Relaxed structures from a DFT study of O on Ge's site in Ge (Fd-3m); O relaxed off the site, like an interstitial beside a vacancy

They can include metastable forms, forms that only their symmetry keeps from distorting, and reference structures, such as a clean host or a free molecule. Many lattices were held, and may come from another functional.

A supercell with the defect (63 Ge and 1 O atoms, charge -2), relaxed in r2SCAN:
64
Lattice="0 0 11.3609 0 -11.3609 0 11.3609 0 0" pbc="T T T"
Ge 3.451 -7.91 0.609
Ge 9.283 -2.078 0.592
Ge 6.391 -10.65 0.699
Ge 9.376 -7.943 0.697
Ge 0.711 -4.97 0.699
Ge 6.375 -4.983 0.701
Ge 3.416 -1.982 0.697
O 0.919 -10.439 1.959
Ge 4.947 -9.211 2.091
Ge 7.872 -6.451 2.092
Ge 2.151 -6.413 2.091
Ge 4.907 -3.487 2.093
Ge 10.607 -3.542 2.081
Ge 7.819 -0.754 2.081
Ge 10.819 -9.377 2.293
Ge 1.981 -0.538 2.292
Ge 6.398 -7.817 3.514
Ge 3.544 -4.963 3.515
Ge 9.23 -4.979 3.527
Ge 6.38 -2.129 3.527
Ge 9.21 -10.719 3.562
Ge 3.596 -10.612 3.606
Ge 0.748 -7.763 3.605
Ge 0.642 -2.15 3.562
Ge 7.818 -9.231 4.947
Ge 4.983 -6.379 4.941
Ge 7.8 -3.559 4.95
Ge 2.129 -3.543 4.946
Ge 2.159 -9.201 5.015
Ge 10.652 -6.357 4.987
Ge 5.002 -0.708 4.987
Ge 10.624 -0.736 5.02
Ge 0.714 -10.648 6.401
Ge 6.422 -10.645 6.4
Ge 3.584 -7.776 6.414
Ge 9.242 -7.819 6.383
Ge 6.39 -4.971 6.391
Ge 0.716 -4.939 6.401
Ge 9.202 -2.158 6.42
Ge 3.541 -2.12 6.383
Ge 4.996 -9.227 7.813
Ge 10.652 -9.226 7.827
Ge 2.135 -6.365 7.813
Ge 7.82 -6.399 7.811
Ge 4.962 -3.544 7.81
Ge 10.657 -3.539 7.839
Ge 2.135 -0.71 7.827
Ge 7.822 -0.704 7.84
Ge 3.5 -10.56 9.229
Ge 0.8 -7.861 9.228
Ge 9.238 -4.987 9.244
Ge 6.373 -2.124 9.243
Ge 9.314 -10.73 9.268
Ge 6.41 -7.813 9.253
Ge 3.548 -4.952 9.254
Ge 0.63 -2.047 9.269
Ge 7.858 -9.272 10.627
Ge 10.701 -6.432 10.615
Ge 2.089 -3.502 10.627
Ge 4.93 -0.66 10.614
Ge 4.939 -6.422 10.673
Ge 7.803 -3.557 10.656
Ge 1.878 -9.482 10.777
Ge 10.886 -0.473 10.862

A supercell with the defect (215 Ge and 1 O atoms, charge -2), relaxed in r2SCAN:
216
Lattice="0 0 17.0413 0 -17.0413 0 17.0413 0 0" pbc="T T T"
Ge 3.465 -13.584 0.605
Ge 14.974 -2.077 0.595
Ge 6.364 -16.327 0.705
Ge 12.105 -16.342 0.702
Ge 15.091 -13.664 0.685
Ge 9.237 -13.499 0.704
Ge 0.72 -10.684 0.701
Ge 6.384 -10.662 0.695
Ge 12.134 -10.709 0.712
Ge 3.548 -7.809 0.706
Ge 9.228 -7.821 0.707
Ge 14.919 -7.816 0.704
Ge 12.064 -4.981 0.697
Ge 0.706 -4.945 0.706
Ge 6.341 -4.917 0.717
Ge 9.229 -2.127 0.706
Ge 3.383 -1.959 0.705
O 0.85 -16.195 1.921
Ge 4.942 -14.876 2.102
Ge 10.667 -14.923 2.115
Ge 13.605 -12.179 2.096
Ge 2.166 -12.104 2.103
Ge 7.812 -12.07 2.122
Ge 10.676 -9.259 2.116
Ge 4.973 -9.232 2.123
Ge 16.343 -9.245 2.114
Ge 2.121 -6.379 2.118
Ge 7.788 -6.37 2.119
Ge 13.485 -6.397 2.122
Ge 10.646 -3.557 2.124
Ge 16.28 -3.533 2.096
Ge 4.869 -3.444 2.103
Ge 13.514 -0.763 2.096
Ge 7.8 -0.7 2.118
Ge 16.501 -15.069 2.309
Ge 1.971 -0.538 2.324
Ge 9.235 -16.333 3.537
Ge 6.385 -13.492 3.533
Ge 12.098 -13.506 3.529
Ge 3.552 -10.661 3.533
Ge 9.24 -10.657 3.539
Ge 14.926 -10.671 3.534
Ge 0.712 -7.814 3.537
Ge 6.388 -7.806 3.54
Ge 12.072 -7.822 3.54
Ge 9.223 -4.973 3.542
Ge 14.905 -4.972 3.536
Ge 3.538 -4.948 3.532
Ge 6.373 -2.118 3.536
Ge 12.075 -2.138 3.535
Ge 14.887 -16.402 3.584
Ge 3.591 -16.281 3.609
Ge 0.757 -13.452 3.608
Ge 0.638 -2.156 3.583
Ge 2.157 -14.88 5.025
Ge 7.812 -14.907 4.957
Ge 13.494 -14.923 4.97
Ge 4.976 -12.066 4.968
Ge 10.669 -12.078 4.951
Ge 16.34 -12.052 4.991
Ge 2.135 -9.232 4.958
Ge 7.817 -9.227 4.959
Ge 13.495 -9.245 4.953
Ge 4.966 -6.373 4.953
Ge 10.646 -6.397 4.961
Ge 16.327 -6.391 4.957
Ge 13.483 -3.558 4.969
Ge 2.118 -3.546 4.97
Ge 7.795 -3.548 4.955
Ge 4.987 -0.702 4.992
Ge 10.652 -0.715 4.958
Ge 16.3 -0.739 5.032
Ge 0.712 -16.33 6.399
Ge 6.407 -16.321 6.401
Ge 12.071 -16.341 6.388
Ge 3.575 -13.469 6.43
Ge 9.241 -13.493 6.374
Ge 14.918 -13.496 6.388
Ge 12.077 -10.657 6.382
Ge 0.722 -10.637 6.402
Ge 6.398 -10.645 6.382
Ge 3.549 -7.802 6.374
Ge 9.231 -7.812 6.388
Ge 14.913 -7.819 6.377
Ge 0.7 -4.972 6.386
Ge 6.385 -4.965 6.385
Ge 12.064 -4.978 6.385
Ge 14.886 -2.157 6.43
Ge 3.544 -2.124 6.389
Ge 9.223 -2.129 6.376
Ge 4.988 -14.904 7.832
Ge 10.654 -14.913 7.803
Ge 16.331 -14.91 7.82
Ge 2.136 -12.053 7.831
Ge 7.822 -12.067 7.801
Ge 13.493 -12.074 7.808
Ge 4.973 -9.218 7.801
Ge 10.655 -9.234 7.807
Ge 16.333 -9.222 7.814
Ge 2.128 -6.383 7.803
Ge 7.806 -6.386 7.808
Ge 13.489 -6.4 7.804
Ge 10.639 -3.552 7.803
Ge 16.325 -3.566 7.831
Ge 4.963 -3.545 7.81
Ge 2.128 -0.707 7.822
Ge 7.816 -0.708 7.815
Ge 13.475 -0.714 7.83
Ge 3.555 -16.326 9.238
Ge 9.24 -16.33 9.226
Ge 14.909 -16.335 9.236
Ge 0.715 -13.487 9.236
Ge 6.413 -13.481 9.238
Ge 12.073 -13.496 9.227
Ge 9.237 -10.652 9.231
Ge 14.916 -10.654 9.227
Ge 3.56 -10.629 9.237
Ge 0.71 -7.8 9.225
Ge 6.388 -7.804 9.232
Ge 12.072 -7.816 9.231
Ge 3.543 -4.965 9.231
Ge 9.224 -4.968 9.232
Ge 14.904 -4.989 9.24
Ge 0.706 -2.133 9.238
Ge 6.384 -2.124 9.23
Ge 12.052 -2.137 9.238
Ge 4.98 -12.059 10.648
Ge 13.481 -3.557 10.65
Ge 2.129 -14.909 10.66
Ge 7.828 -14.91 10.654
Ge 13.488 -14.911 10.656
Ge 10.655 -12.074 10.655
Ge 16.33 -12.068 10.656
Ge 2.13 -9.207 10.651
Ge 7.81 -9.228 10.651
Ge 13.493 -9.236 10.654
Ge 4.964 -6.382 10.655
Ge 10.648 -6.39 10.651
Ge 16.33 -6.397 10.662
Ge 2.126 -3.548 10.661
Ge 7.8 -3.545 10.654
Ge 4.968 -0.707 10.661
Ge 10.639 -0.709 10.661
Ge 16.33 -0.708 10.66
Ge 0.712 -16.331 12.081
Ge 6.397 -16.318 12.065
Ge 12.075 -16.343 12.073
Ge 3.562 -13.478 12.062
Ge 9.244 -13.494 12.084
Ge 14.923 -13.505 12.074
Ge 12.079 -10.66 12.076
Ge 0.722 -10.642 12.059
Ge 6.396 -10.645 12.08
Ge 3.547 -7.796 12.084
Ge 9.23 -7.81 12.073
Ge 14.913 -7.823 12.081
Ge 0.697 -4.966 12.077
Ge 6.379 -4.96 12.078
Ge 12.066 -4.975 12.078
Ge 3.532 -2.114 12.083
Ge 9.216 -2.127 12.081
Ge 14.901 -2.139 12.065
Ge 4.966 -14.913 13.482
Ge 10.666 -14.916 13.504
Ge 16.333 -14.91 13.508
Ge 2.126 -12.066 13.476
Ge 7.814 -12.073 13.502
Ge 13.502 -12.082 13.494
Ge 4.967 -9.223 13.501
Ge 10.654 -9.234 13.491
Ge 16.338 -9.243 13.5
Ge 2.124 -6.371 13.506
Ge 7.804 -6.383 13.492
Ge 13.493 -6.394 13.499
Ge 4.955 -3.535 13.498
Ge 10.642 -3.546 13.497
Ge 16.334 -3.531 13.497
Ge 2.123 -0.702 13.521
Ge 7.794 -0.702 13.504
Ge 13.504 -0.704 13.494
Ge 15 -16.43 14.924
Ge 9.232 -16.331 14.918
Ge 3.481 -16.226 14.918
Ge 0.815 -13.561 14.9
Ge 6.377 -13.488 14.908
Ge 12.11 -13.515 14.929
Ge 3.555 -10.662 14.906
Ge 9.244 -10.656 14.918
Ge 14.938 -10.688 14.925
Ge 0.711 -7.81 14.918
Ge 6.386 -7.798 14.918
Ge 12.076 -7.823 14.916
Ge 9.219 -4.966 14.917
Ge 14.907 -4.959 14.907
Ge 3.526 -4.932 14.934
Ge 6.353 -2.105 14.93
Ge 12.081 -2.135 14.905
Ge 0.609 -2.046 14.94
Ge 13.559 -14.973 16.297
Ge 7.798 -14.909 16.332
Ge 10.673 -12.087 16.331
Ge 16.398 -12.135 16.29
Ge 13.51 -9.25 16.327
Ge 2.131 -9.241 16.331
Ge 7.806 -9.234 16.33
Ge 4.954 -6.368 16.333
Ge 10.641 -6.399 16.329
Ge 16.33 -6.378 16.332
Ge 2.069 -3.482 16.308
Ge 7.79 -3.532 16.331
Ge 13.489 -3.547 16.346
Ge 10.661 -0.711 16.331
Ge 4.904 -0.646 16.302
Ge 4.942 -12.095 16.351
Ge 1.875 -15.148 16.485
Ge 16.556 -0.471 16.535

A supercell with the defect (63 Ge and 1 O atoms, charge -2), relaxed in HSE06 with r2SCAN's correction to the forces for the k-mesh:
64
Lattice="0 0 11.3504 0 -11.3504 0 11.3504 0 0" pbc="T T T"
Ge 3.542 -7.812 0.583
Ge 9.383 -1.96 0.608
Ge 6.391 -10.634 0.703
Ge 9.357 -7.95 0.698
Ge 0.716 -4.958 0.705
Ge 6.439 -4.909 0.704
Ge 3.401 -1.991 0.697
O 0.432 -10.935 1.966
Ge 4.969 -9.158 2.08
Ge 2.191 -6.38 2.079
Ge 7.874 -6.435 2.091
Ge 4.91 -3.473 2.091
Ge 10.639 -3.497 2.094
Ge 7.846 -0.705 2.095
Ge 10.828 -9.388 2.263
Ge 1.946 -0.572 2.29
Ge 3.569 -10.568 3.543
Ge 0.817 -7.797 3.541
Ge 6.401 -7.79 3.532
Ge 9.245 -4.965 3.501
Ge 3.556 -4.945 3.528
Ge 6.395 -2.114 3.506
Ge 9.186 -10.638 3.605
Ge 0.678 -2.173 3.629
Ge 10.658 -6.404 4.919
Ge 7.799 -3.557 4.93
Ge 4.962 -0.701 4.927
Ge 2.166 -9.203 5.024
Ge 7.764 -9.211 4.998
Ge 4.977 -6.365 4.955
Ge 2.136 -3.58 5.005
Ge 10.604 -0.722 5.012
Ge 0.708 -10.644 6.401
Ge 6.334 -10.635 6.404
Ge 3.581 -7.775 6.42
Ge 9.239 -7.803 6.372
Ge 0.714 -5.023 6.39
Ge 6.394 -4.959 6.386
Ge 9.189 -2.16 6.402
Ge 3.552 -2.111 6.378
Ge 10.636 -9.212 7.82
Ge 7.809 -6.394 7.805
Ge 10.629 -3.602 7.78
Ge 4.968 -3.531 7.807
Ge 2.129 -0.716 7.824
Ge 7.763 -0.715 7.798
Ge 4.924 -9.229 7.867
Ge 2.123 -6.411 7.85
Ge 9.273 -10.735 9.201
Ge 6.406 -7.814 9.239
Ge 9.216 -4.979 9.245
Ge 3.553 -4.948 9.231
Ge 0.628 -2.122 9.18
Ge 3.417 -10.555 9.307
Ge 0.771 -7.883 9.285
Ge 6.368 -2.116 9.257
Ge 7.853 -9.276 10.603
Ge 10.673 -6.414 10.63
Ge 5.015 -6.336 10.645
Ge 2.086 -3.509 10.602
Ge 4.913 -0.655 10.629
Ge 7.88 -3.464 10.674
Ge 10.976 -0.439 10.678
Ge 1.867 -9.4 10.943

A supercell with the defect (63 Ge and 1 O atoms, charge -2), relaxed in PBEsol with r2SCAN's correction to the forces for the k-mesh:
64
Lattice="0 0 11.4023 0 -11.4023 0 11.4023 0 0" pbc="T T T"
Ge 3.542 -2.167 0.648
Ge 6.379 -10.679 0.734
Ge 3.545 -7.817 0.741
Ge 0.663 -4.97 0.738
Ge 6.416 -4.918 0.738
Ge 9.336 -1.969 0.675
Ge 9.229 -7.904 0.839
O 2.049 -10.347 1.15
Ge 10.829 -9.626 1.795
Ge 2.263 -0.576 2.026
Ge 10.646 -3.488 2.138
Ge 4.97 -9.237 2.181
Ge 2.061 -6.439 2.159
Ge 7.814 -6.384 2.152
Ge 4.919 -3.56 2.154
Ge 7.799 -0.71 2.17
Ge 0.614 -8.017 3.406
Ge 9.258 -10.628 3.497
Ge 0.693 -2.025 3.509
Ge 3.618 -10.69 3.646
Ge 6.41 -7.823 3.592
Ge 3.501 -5.003 3.578
Ge 9.273 -4.99 3.567
Ge 6.372 -2.152 3.58
Ge 10.726 -6.483 4.926
Ge 2.079 -9.272 4.972
Ge 7.832 -9.275 5.004
Ge 4.943 -6.42 5.01
Ge 7.821 -3.578 4.988
Ge 2.088 -3.529 4.977
Ge 10.622 -0.667 4.984
Ge 5.016 -0.727 5.079
Ge 0.672 -10.687 6.441
Ge 3.496 -7.853 6.426
Ge 9.268 -7.843 6.406
Ge 0.683 -5.024 6.432
Ge 6.394 -5.004 6.425
Ge 3.53 -2.154 6.437
Ge 9.251 -2.149 6.416
Ge 6.431 -10.679 6.497
Ge 7.816 -6.442 7.843
Ge 4.914 -9.271 7.872
Ge 10.636 -9.277 7.901
Ge 2.079 -6.493 7.931
Ge 4.946 -3.595 7.856
Ge 10.673 -3.566 7.866
Ge 2.057 -0.772 7.864
Ge 7.871 -0.725 7.899
Ge 3.517 -10.777 9.269
Ge 6.357 -7.839 9.279
Ge 3.512 -5.007 9.291
Ge 9.238 -5.007 9.278
Ge 6.421 -2.176 9.257
Ge 9.285 -10.717 9.395
Ge 0.643 -7.932 9.444
Ge 0.549 -2.038 9.372
Ge 7.798 -9.228 10.718
Ge 4.983 -6.371 10.723
Ge 2.049 -3.548 10.659
Ge 7.89 -3.507 10.719
Ge 5.007 -0.742 10.678
Ge 10.594 -6.428 10.783
Ge 2.175 -9.477 10.895
Ge 10.962 -0.321 10.995

A supercell with the defect (63 Ge and 1 O atoms, charge -2), relaxed in PBEsol with r2SCAN's correction to the forces for the k-mesh:
64
Lattice="0 0 11.4023 0 -11.4023 0 11.4023 0 0" pbc="T T T"
Ge 3.384 -8.02 0.612
Ge 9.305 -2.099 0.573
Ge 6.413 -10.695 0.705
Ge 9.411 -7.969 0.694
Ge 0.709 -4.991 0.705
Ge 6.363 -5.041 0.711
Ge 3.435 -1.994 0.694
O 1.074 -10.33 1.956
Ge 4.943 -9.262 2.1
Ge 2.138 -6.458 2.1
Ge 7.897 -6.482 2.1
Ge 10.625 -3.558 2.083
Ge 4.918 -3.504 2.1
Ge 7.843 -0.775 2.083
Ge 10.869 -9.417 2.265
Ge 1.984 -0.532 2.265
Ge 6.409 -7.855 3.515
Ge 3.549 -4.995 3.515
Ge 9.258 -5.002 3.544
Ge 6.402 -2.146 3.544
Ge 9.259 -10.776 3.55
Ge 3.61 -10.677 3.629
Ge 0.727 -7.794 3.629
Ge 0.628 -2.145 3.55
Ge 7.85 -9.273 4.941
Ge 2.127 -3.55 4.941
Ge 2.161 -9.24 5.026
Ge 4.996 -6.404 4.954
Ge 10.679 -6.368 5.029
Ge 7.825 -3.575 4.976
Ge 5.033 -0.722 5.029
Ge 10.665 -0.735 5.045
Ge 0.719 -10.685 6.431
Ge 6.475 -10.691 6.437
Ge 9.259 -7.855 6.402
Ge 3.595 -7.809 6.428
Ge 6.409 -4.995 6.415
Ge 0.713 -4.929 6.437
Ge 9.237 -2.167 6.447
Ge 3.549 -2.145 6.402
Ge 5.029 -9.25 7.833
Ge 2.151 -6.371 7.833
Ge 7.842 -6.42 7.844
Ge 4.981 -3.558 7.844
Ge 10.685 -9.252 7.856
Ge 10.696 -3.517 7.903
Ge 2.149 -0.716 7.856
Ge 7.884 -0.705 7.903
Ge 3.522 -10.598 9.247
Ge 0.807 -7.882 9.247
Ge 9.391 -10.763 9.343
Ge 6.429 -7.838 9.297
Ge 3.567 -4.975 9.297
Ge 9.268 -5.003 9.279
Ge 6.401 -2.136 9.279
Ge 0.641 -2.013 9.343
Ge 10.739 -6.452 10.648
Ge 4.949 -0.662 10.648
Ge 7.882 -9.306 10.672
Ge 4.903 -6.497 10.732
Ge 7.801 -3.6 10.702
Ge 2.095 -3.518 10.672
Ge 1.801 -9.599 10.771
Ge 10.968 -0.433 11.007
